Relaxed structures: Fe8Si

Films of Fe8Si with (101) faces were cut to different thicknesses. Each has the bulk's composition, and bare surfaces. The in-plane lattice was held at the bulk's, and all atoms relaxed.

Fe8Si (I4/mmm), spin-polarized, relaxed in PBEsol (doubtful):
{"group": "I4/mmm", "cell": {"a": 7.277, "c": 3.447}, "sites": [["Fe", "8h", 0.1728, 0.1728, 0.5], ["Fe", "8i", 0, 0.3413, 0], ["Si", "2a", 0, 0, 0]]}

Fe8Si (I4/mmm), spin-polarized, relaxed in r2SCAN (doubtful):
{"group": "I4/mmm", "cell": {"a": 7.334, "c": 3.938}, "sites": [["Fe", "8h", 0.1635, 0.1635, 0.5], ["Fe", "8i", 0, 0.329, 0], ["Si", "2a", 0, 0, 0]]}

The (101) surface of Fe8Si (I4/mmm), 6.2 Å film, spin-polarized, relaxed in PBEsol:
18
Lattice="5.4269 0 0 -0.5474 5.3992 0 0 0 18.2423" pbc="T T F"
Fe 0.519 1.185 6.363
Fe 2.041 3.06 6.437
Fe 3.753 4.763 6.363
Fe 2.664 0.827 7.365
Fe 4.326 2.665 7.365
Si 0.474 4.476 7.505
Fe 4.86 0.512 8.554
Fe 1.075 2.311 8.563
Fe 2.689 4.097 8.563
Fe 1.662 0.12 9.679
Fe 3.304 1.919 9.688
Fe 4.928 3.733 9.679
Si 1.715 3.354 10.737
Fe 0.073 1.604 10.877
Fe 3.291 5.165 10.877
Fe 0.148 4.77 11.805
Fe 2.218 1.246 11.879
Fe 3.864 3.067 11.879

The (101) surface of Fe8Si (I4/mmm), 6.2 Å film, spin-polarized, relaxed in r2SCAN:
18
Lattice="5.5425 -0.0666 0 -0.6253 5.5075 0 0 0 18.2423" pbc="T T F"
Fe 0.501 1.229 6.27
Fe 3.745 4.818 6.27
Fe 1.977 3.156 6.402
Fe 2.677 0.838 7.318
Fe 4.354 2.693 7.318
Si 0.4 4.581 7.477
Fe 4.956 0.464 8.525
Fe 1.052 2.352 8.542
Fe 2.683 4.157 8.542
Fe 1.714 0.091 9.7
Fe 3.352 1.913 9.717
Fe 5 3.727 9.7
Si 1.74 3.37 10.766
Fe 0.088 1.605 10.925
Fe 3.329 5.191 10.925
Fe 0.163 4.795 11.84
Fe 2.264 1.214 11.972
Fe 3.938 3.066 11.972

The (101) surface of Fe8Si (I4/mmm), 9.3 Å film, spin-polarized, relaxed in PBEsol:
27
Lattice="5.4269 0 0 -0.5474 5.3992 0 0 0 21.3576" pbc="T T F"
Fe 0.425 1.277 6.222
Fe 3.652 4.848 6.222
Fe 1.941 3.15 6.34
Fe 2.563 0.907 7.234
Fe 4.236 2.758 7.234
Si 0.375 4.565 7.375
Fe 4.771 0.593 8.404
Fe 0.972 2.399 8.455
Fe 2.59 4.19 8.455
Fe 3.21 2.003 9.532
Fe 1.571 0.184 9.561
Fe 4.855 3.818 9.561
Fe 0.02 1.625 10.679
Si 1.642 3.42 10.679
Fe 3.265 5.216 10.679
Fe 2.261 1.257 11.796
Fe 3.857 3.023 11.796
Fe 0.074 4.838 11.826
Fe 0.694 2.651 12.903
Fe 2.312 4.441 12.903
Fe 4.488 0.849 12.954
Si 2.909 2.275 13.983
Fe 1.269 0.535 14.124
Fe 4.476 4.083 14.124
Fe 1.343 3.69 15.018
Fe 3.407 0.165 15.136
Fe 5.059 1.993 15.136

The (101) surface of Fe8Si (I4/mmm), 9.3 Å film, spin-polarized, relaxed in r2SCAN:
27
Lattice="5.5425 -0.0666 0 -0.6253 5.5075 0 0 0 21.3576" pbc="T T F"
Fe 0.38 1.34 6.094
Fe 3.622 4.928 6.094
Fe 1.85 3.27 6.242
Fe 2.553 0.945 7.135
Fe 4.235 2.806 7.135
Si 0.277 4.692 7.306
Fe 4.831 0.577 8.328
Fe 0.925 2.47 8.383
Fe 2.553 4.271 8.383
Fe 1.587 0.18 9.53
Fe 3.212 2.04 9.507
Fe 4.899 3.844 9.53
Fe 0.015 1.672 10.679
Si 1.635 3.465 10.679
Fe 3.256 5.258 10.679
Fe 2.308 1.242 11.827
Fe 3.914 3.019 11.827
Fe 0.059 4.889 11.851
Fe 4.607 0.779 13.029
Fe 0.717 2.658 12.975
Fe 2.345 4.459 12.975
Si 2.993 2.237 14.052
Fe 1.343 0.477 14.222
Fe 4.578 4.057 14.222
Fe 1.42 3.659 15.116
Fe 3.516 0.081 15.264
Fe 5.191 1.935 15.264

The (101) surface of Fe8Si (I4/mmm), 12.5 Å film, spin-polarized, relaxed in PBEsol:
36
Lattice="5.4269 0 0 -0.5474 5.3992 0 0 0 24.473" pbc="T T F"
Fe 0.33 1.361 6.106
Fe 3.558 4.934 6.106
Fe 1.846 3.236 6.211
Fe 2.471 0.994 7.115
Fe 4.14 2.84 7.115
Si 0.282 4.65 7.255
Fe 4.674 0.68 8.287
Fe 0.884 2.486 8.329
Fe 2.496 4.269 8.329
Fe 1.48 0.268 9.435
Fe 3.115 2.09 9.421
Fe 4.762 3.9 9.435
Fe -0.072 1.716 10.555
Si 1.551 3.503 10.556
Fe 3.165 5.297 10.555
Fe 2.162 1.346 11.685
Fe 3.758 3.113 11.685
Fe -0.014 4.917 11.675
Fe 4.393 0.934 12.798
Fe 0.621 2.739 12.788
Fe 2.217 4.505 12.788
Fe 1.214 0.554 13.918
Si 2.828 2.348 13.917
Fe 4.451 4.135 13.918
Fe 3.447 0.184 15.038
Fe 5.044 1.952 15.038
Fe 1.265 3.762 15.052
Fe 1.883 1.582 16.144
Fe 3.495 3.366 16.144
Fe -0.295 5.171 16.186
Si 4.097 1.202 17.218
Fe 0.239 3.011 17.358
Fe 1.908 4.858 17.358
Fe 2.533 2.615 18.262
Fe 0.821 0.918 18.367
Fe 4.049 4.49 18.367

The (101) surface of Fe8Si (I4/mmm), 12.5 Å film, spin-polarized, relaxed in r2SCAN:
36
Lattice="5.5425 -0.0666 0 -0.6253 5.5075 0 0 0 24.473" pbc="T T F"
Fe 0.254 1.451 5.91
Fe 3.5 5.042 5.91
Fe 1.73 3.379 6.064
Fe 2.428 1.058 6.96
Fe 4.109 2.918 6.96
Si 0.154 4.804 7.116
Fe 4.71 0.686 8.148
Fe 0.804 2.581 8.204
Fe 2.431 4.38 8.204
Fe 1.465 0.29 9.348
Fe 3.087 2.153 9.337
Fe 4.777 3.954 9.348
Fe -0.11 1.787 10.497
Si 1.514 3.575 10.508
Fe 3.128 5.37 10.497
Fe 2.177 1.357 11.663
Fe 3.786 3.138 11.663
Fe -0.064 5 11.652
Fe 4.465 0.908 12.821
Fe 0.614 2.77 12.81
Fe 2.224 4.55 12.81
Fe 1.272 0.538 13.976
Si 2.887 2.333 13.965
Fe 4.51 4.121 13.976
Fe 3.561 0.111 15.125
Fe 5.166 1.887 15.125
Fe 1.314 3.755 15.136
Fe 1.97 1.527 16.269
Fe 3.596 3.327 16.269
Fe -0.309 5.222 16.325
Si 4.247 1.104 17.357
Fe 0.291 2.989 17.513
Fe 1.973 4.85 17.513
Fe 2.671 2.529 18.409
Fe 0.901 0.866 18.563
Fe 4.147 4.457 18.563
